Relaxed structures: CdZn2Sn

In CdZn2Sn, every Zn atom was replaced by Mg, Ag or Au. Each began in the structure of CdZn2Sn, and the atoms and the lattice relaxed within its symmetry.

CdAu2Sn (F-43m), held on the lattice of CdZn2Sn, relaxed in PBEsol (GPAW):
{"group": "F-43m", "cell": {"a": 6.819}, "sites": [["Au", "4b", 0, 0, 0.5], ["Au", "4d", 0.25, 0.25, 0.75], ["Cd", "4c", 0.25, 0.25, 0.25], ["Sn", "4a", 0, 0, 0]]}
